Tetragonal Eu2ZrTiO6 from first principles

The starting structure is that of EuTiO3 (Pm-3m), with half of the Ti replaced by Zr in one ordered arrangement.

Method
PBEsol: plane-wave DFT (VASP), gave the structure
MACE-MPA-0: machine-learned potential, relaxed for itself
LAK: meta-GGA DFT (VASP), at the PBEsol geometry

Computing times, on virtual CPUs of a shared server
Method | k-points | One run
PBEsol (VASP) | 7×7×4 | 6 min on 16 CPUs
LAK (VASP) | 7×7×4 | 11 min on 6 CPUs
MACE-MPA-0 | n/a | under 1 s on 1 CPU
One run is the wall time to compute the 10-atom cell from scratch, at fixed geometry with those k-points, plus any analysis of its bands, orbitals and charges, which differs between methods.

A machine-learned potential finds that this structure, once disturbed, distorts and gains at least 65 meV per atom. The density of states is a broadened average over interpolated bands, and can be 20% or more from the value at the Fermi level itself. The orbitals' densities at the program's own Fermi level add up to more than the PBEsol density of states. Two such values in three are over 10% too low, and some by half. PBEsol often misses the gap of magnetic compounds like this one. PBEsol: Without U the 4f levels lie too near the Fermi level. LAK: Without U the 4f levels lie too near the Fermi level. The spins were started parallel, and another order may lie lower.

Properties
Property | PBEsol | MACE-MPA-0 | LAK
Formation energy (eV/atom) | −3.273 | −3.278 | n/a
Spin moment per atom (μB) | 1.38 | n/a | 1.40
Volume per atom (Å³) | 12.90 | 13.56 | n/a
Bulk modulus (GPa) | n/a | 166 | n/a
Density of states at E_F (states/eV per atom) | 0.55 | n/a | 0.33

It has no band gap in PBEsol, and the states at the Fermi level are mainly Eu f.

Stability
At 0 K, MACE-MPA-0 finds it unstable, with imaginary vibration at the zone centre (down to 107i cm⁻¹).

Structure
Tetragonal, P4/mmm (No. 123), with a = 4.020 Å, c = 7.983 Å
O 2h (1/2, 1/2, 0.239), 2f (0, 1/2, 0), 2e (0, 1/2, 1/2)
Ti 1c (1/2, 1/2, 0)
Zr 1d (1/2, 1/2, 1/2)
Eu 2g (0, 0, 0.230)